Relaxed structures: Cu2CdSnSe4

In Cu2CdSnSe4, one Cu atom in 10 was replaced by Be or Sc. All runs used one cell of 40 atoms, in which the atoms and the lattice relaxed.

Be substituting for Cu in Cu2CdSnSe4 (I-42m), 1 in 10, relaxed in r2SCAN:
{"group": "I-4", "cell": {"a": 13.067, "c": 11.491}, "sites": [["Be", "2c", 0, 0.5, 0.25], ["Cd", "2b", 0, 0, 0.5], ["Cd", "8g", 0.0984, 0.2986, 0.003], ["Cu", "2d", 0, 0.5, 0.75], ["Cu", "8g", 0.096, 0.8013, 0.7485], ["Cu", "8g", 0.1022, 0.7961, 0.2477], ["Se", "8g", 0.0457, 0.6425, 0.3528], ["Se", "8g", 0.0481, 0.1463, 0.1429], ["Se", "8g", 0.0502, 0.6504, 0.8582], ["Se", "8g", 0.0547, 0.1524, 0.639], ["Se", "8g", 0.2467, 0.7511, 0.6399], ["Sn", "2a", 0, 0, 0], ["Sn", "8g", 0.1028, 0.3024, 0.4996]]}

Be substituting for Cu in Cu2CdSnSe4 (I-42m), 1 in 10, relaxed in PBEsol:
{"group": "I-4", "cell": {"a": 12.957, "c": 11.419}, "sites": [["Be", "2c", 0, 0.5, 0.25], ["Cd", "2b", 0, 0, 0.5], ["Cd", "8g", 0.0981, 0.2989, 0.0031], ["Cu", "2d", 0, 0.5, 0.75], ["Cu", "8g", 0.096, 0.8016, 0.7484], ["Cu", "8g", 0.1022, 0.7957, 0.2476], ["Se", "8g", 0.0466, 0.6427, 0.3519], ["Se", "8g", 0.0484, 0.1476, 0.1447], ["Se", "8g", 0.0493, 0.6508, 0.8563], ["Se", "8g", 0.0547, 0.1511, 0.6409], ["Se", "8g", 0.2461, 0.7498, 0.6414], ["Sn", "2a", 0, 0, 0], ["Sn", "8g", 0.103, 0.3022, 0.4998]]}

Be substituting for Cu in Cu2CdSnSe4 (I-42m), 1 in 10, relaxed in HSE06:
{"group": "I-4", "cell": {"a": 13.151, "c": 11.468}, "sites": [["Be", "2c", 0, 0.5, 0.25], ["Cd", "2b", 0, 0, 0.5], ["Cd", "8g", 0.0981, 0.2985, 0.004], ["Cu", "2d", 0, 0.5, 0.75], ["Cu", "8g", 0.0962, 0.8007, 0.7486], ["Cu", "8g", 0.1023, 0.7966, 0.2482], ["Se", "8g", 0.0435, 0.6414, 0.3542], ["Se", "8g", 0.0477, 0.1448, 0.1407], ["Se", "8g", 0.0515, 0.6496, 0.8618], ["Se", "8g", 0.0546, 0.1546, 0.6353], ["Se", "8g", 0.2475, 0.7516, 0.637], ["Sn", "2a", 0, 0, 0], ["Sn", "8g", 0.103, 0.3027, 0.4986]]}

Sc substituting for Cu in Cu2CdSnSe4 (I-42m), 1 in 10, relaxed in r2SCAN:
{"group": "I-4", "cell": {"a": 13.175, "c": 11.653}, "sites": [["Cd", "2b", 0, 0, 0.5], ["Cd", "8g", 0.0979, 0.2944, 0.9918], ["Cu", "2d", 0, 0.5, 0.75], ["Cu", "8g", 0.0987, 0.8016, 0.7512], ["Cu", "8g", 0.1016, 0.8022, 0.2423], ["Sc", "2c", 0, 0.5, 0.25], ["Se", "8g", 0.0495, 0.1476, 0.1379], ["Se", "8g", 0.0505, 0.1475, 0.6448], ["Se", "8g", 0.0517, 0.6497, 0.8558], ["Se", "8g", 0.0529, 0.6583, 0.3668], ["Se", "8g", 0.2465, 0.2483, 0.3573], ["Sn", "2a", 0, 0, 0], ["Sn", "8g", 0.1042, 0.296, 0.5075]]}

Sc substituting for Cu in Cu2CdSnSe4 (I-42m), 1 in 10, relaxed in PBEsol:
{"group": "I-4", "cell": {"a": 13.061, "c": 11.568}, "sites": [["Cd", "2b", 0, 0, 0.5], ["Cd", "8g", 0.0978, 0.2952, 0.9931], ["Cu", "2d", 0, 0.5, 0.75], ["Cu", "8g", 0.0991, 0.8014, 0.7514], ["Cu", "8g", 0.1013, 0.8022, 0.2424], ["Sc", "2c", 0, 0.5, 0.25], ["Se", "8g", 0.0498, 0.1463, 0.6466], ["Se", "8g", 0.0502, 0.1489, 0.1399], ["Se", "8g", 0.0504, 0.65, 0.8542], ["Se", "8g", 0.0532, 0.6595, 0.3657], ["Se", "8g", 0.2479, 0.7518, 0.6442], ["Sn", "2a", 0, 0, 0], ["Sn", "8g", 0.1049, 0.2957, 0.5076]]}

Sc substituting for Cu in Cu2CdSnSe4 (I-42m), 1 in 10, relaxed in HSE06:
{"group": "I-4", "cell": {"a": 13.256, "c": 11.649}, "sites": [["Cd", "2b", 0, 0, 0.5], ["Cd", "8g", 0.0977, 0.2939, 0.9921], ["Cu", "2d", 0, 0.5, 0.75], ["Cu", "8g", 0.0982, 0.8015, 0.7505], ["Cu", "8g", 0.1019, 0.8019, 0.2416], ["Sc", "2c", 0, 0.5, 0.25], ["Se", "8g", 0.049, 0.1459, 0.1353], ["Se", "8g", 0.0513, 0.6567, 0.3683], ["Se", "8g", 0.0516, 0.1488, 0.6416], ["Se", "8g", 0.0529, 0.6495, 0.859], ["Se", "8g", 0.2452, 0.2486, 0.361], ["Sn", "2a", 0, 0, 0], ["Sn", "8g", 0.1039, 0.2964, 0.5073]]}

Sc substituting for Cu in Cu2CdSnSe4 (I-42m), 1 in 10, relaxed in PBE0:
{"group": "I-4", "cell": {"a": 13.247, "c": 11.638}, "sites": [["Cd", "2b", 0, 0, 0.5], ["Cd", "8g", 0.0978, 0.2939, 0.9921], ["Cu", "2d", 0, 0.5, 0.75], ["Cu", "8g", 0.0982, 0.8014, 0.7505], ["Cu", "8g", 0.1019, 0.8019, 0.2415], ["Sc", "2c", 0, 0.5, 0.25], ["Se", "8g", 0.049, 0.1459, 0.1351], ["Se", "8g", 0.0513, 0.6567, 0.3684], ["Se", "8g", 0.0517, 0.1487, 0.6415], ["Se", "8g", 0.0529, 0.6495, 0.8592], ["Se", "8g", 0.2451, 0.2487, 0.3611], ["Sn", "2a", 0, 0, 0], ["Sn", "8g", 0.1038, 0.2964, 0.5074]]}
